Relaxed structures: La2RuCo3

Films of La2RuCo3 with (10-10) faces were cut to different thicknesses. Each has the bulk's composition, and bare surfaces. Indices refer to the conventional cell of the ordered crystal (P63/mmc). The in-plane lattice was held at the bulk's, and all atoms relaxed.

The (10-10) surface of La2RuCo3 (P63/mmc), 4.4 Å film, spin-polarized, relaxed in PBEsol:
12
Lattice="5.1372 0 0 0 8.4099 0 0 0 15.9659" pbc="T T F"
La 0 0.228 6.248
La 0 3.977 6.248
Co 2.569 2.102 6.636
Co 1.143 6.307 7.586
Co 3.994 6.307 7.586
Ru 2.569 0 7.983
Ru 2.569 4.205 7.983
Co 1.143 2.102 8.38
Co 3.994 2.102 8.38
Co 2.569 6.307 9.33
La 0 4.433 9.718
La 0 8.181 9.718

The (10-10) surface of La2RuCo3 (P63/mmc), 4.4 Å film, spin-polarized, relaxed in r2SCAN (doubtful):
12
Lattice="5.2065 0 0 0 8.4511 0 0 0 15.9659" pbc="T T F"
La 0 0.156 6.192
La 0 4.07 6.192
Co 2.603 2.113 6.546
Co 1.115 6.338 7.711
Co 4.092 6.338 7.711
Ru 2.603 0 7.983
Ru 2.603 4.226 7.983
Co 1.115 2.113 8.255
Co 4.092 2.113 8.255
Co 2.603 6.338 9.42
La 0 4.381 9.774
La 0 8.295 9.774

The (10-10) surface of La2RuCo3 (P63/mmc), 8.9 Å film, spin-polarized, relaxed in PBEsol:
24
Lattice="5.1372 0 0 0 8.4099 0 0 0 20.4148" pbc="T T F"
La 0 0.199 6.234
La 0 4.006 6.234
Co 2.569 2.102 6.705
Co 1.372 6.307 7.452
Co 3.765 6.307 7.452
Ru 2.569 0.01 7.753
Ru 2.569 4.195 7.753
Co 1.165 2.102 8.562
Co 3.973 2.102 8.562
La 0 4.758 9.506
La 0 7.857 9.506
Co 2.569 6.307 9.585
Co 0 2.102 10.83
La 2.569 0.553 10.908
La 2.569 3.652 10.908
Co 1.404 6.307 11.853
Co 3.733 6.307 11.853
Ru 0 4.215 12.662
Ru 0 8.399 12.662
Co 1.197 2.102 12.963
Co 3.941 2.102 12.963
Co 0 6.307 13.71
La 2.569 4.404 14.18
La 2.569 8.211 14.18

The (10-10) surface of La2RuCo3 (P63/mmc), 8.9 Å film, spin-polarized, relaxed in r2SCAN (doubtful):
24
Lattice="5.2065 0 0 0 8.4511 0 0 0 20.4148" pbc="T T F"
La 0 0.2 6.013
La 0 4.025 6.013
Co 2.603 2.113 6.647
Co 1.386 6.338 7.145
Co 3.82 6.338 7.145
Ru 2.603 4.265 7.755
Ru 2.603 8.412 7.755
Co 1.183 2.113 8.505
Co 4.024 2.113 8.505
La 0 4.762 9.415
La 0 7.915 9.415
Co 2.603 6.338 9.513
Co 0 2.113 10.902
La 2.603 0.536 10.999
La 2.603 3.69 10.999
Co 1.421 6.338 11.91
Co 3.786 6.338 11.91
Ru 0 0.039 12.66
Ru 0 4.187 12.66
Co 1.217 2.113 13.27
Co 3.989 2.113 13.27
Co 0 6.338 13.768
La 2.603 4.426 14.402
La 2.603 8.251 14.402

The (10-10) surface of La2RuCo3 (P63/mmc), 13.3 Å film, spin-polarized, relaxed in PBEsol:
36
Lattice="5.1372 0 0 0 8.4099 0 0 0 24.8637" pbc="T T F"
La 0 0.216 6.233
La 0 3.989 6.233
Co 2.569 2.102 6.7
Co 1.375 6.307 7.422
Co 3.762 6.307 7.422
Ru 2.569 0.016 7.758
Ru 2.569 4.189 7.758
Co 1.174 2.102 8.581
Co 3.963 2.102 8.581
La 0 4.752 9.464
La 0 7.862 9.464
Co 2.569 6.307 9.57
La 2.569 0.556 10.918
La 2.569 3.649 10.918
Co 0 2.102 10.952
Co 1.252 6.307 11.727
Co 3.885 6.307 11.727
Ru 0 0 12.432
Ru 0 4.205 12.432
Co 1.252 2.102 13.137
Co 3.885 2.102 13.137
La 2.569 4.761 13.946
Co 0 6.307 13.912
La 2.569 7.854 13.946
Co 2.569 2.102 15.293
La 0 0.548 15.4
La 0 3.657 15.4
Co 1.174 6.307 16.282
Co 3.963 6.307 16.282
Ru 2.569 4.221 17.106
Ru 2.569 8.394 17.106
Co 1.375 2.102 17.442
Co 3.762 2.102 17.442
Co 2.569 6.307 18.163
La 0 4.421 18.63
La 0 8.193 18.63

The (10-10) surface of La2RuCo3 (P63/mmc), 13.3 Å film, spin-polarized, relaxed in r2SCAN (doubtful):
36
Lattice="5.2065 0 0 0 8.4511 0 0 0 24.8637" pbc="T T F"
La 0 0.205 5.744
La 0 4.021 5.744
Co 2.603 2.113 6.31
Co 1.391 6.338 6.862
Co 3.816 6.338 6.862
Ru 2.603 4.239 7.508
Ru 2.603 8.438 7.508
Co 1.249 2.113 8.29
Co 3.958 2.113 8.29
La 0 4.718 9.149
La 0 7.959 9.149
Co 2.603 6.338 9.198
La 2.603 0.485 10.82
Co 0 2.113 10.798
La 2.603 3.74 10.82
Co 1.239 6.338 11.681
Co 3.968 6.338 11.681
Ru 0 0 12.432
Ru 0 4.226 12.432
Co 1.239 2.113 13.183
Co 3.968 2.113 13.183
La 2.603 4.711 14.044
La 2.603 7.966 14.044
Co 0 6.338 14.065
La 0 0.492 15.714
Co 2.603 2.113 15.665
La 0 3.733 15.714
Co 1.249 6.338 16.574
Co 3.958 6.338 16.574
Ru 2.603 0.013 17.356
Ru 2.603 4.212 17.356
Co 1.391 2.113 18.001
Co 3.816 2.113 18.001
Co 2.603 6.338 18.553
La 0 4.43 19.12
La 0 8.246 19.12
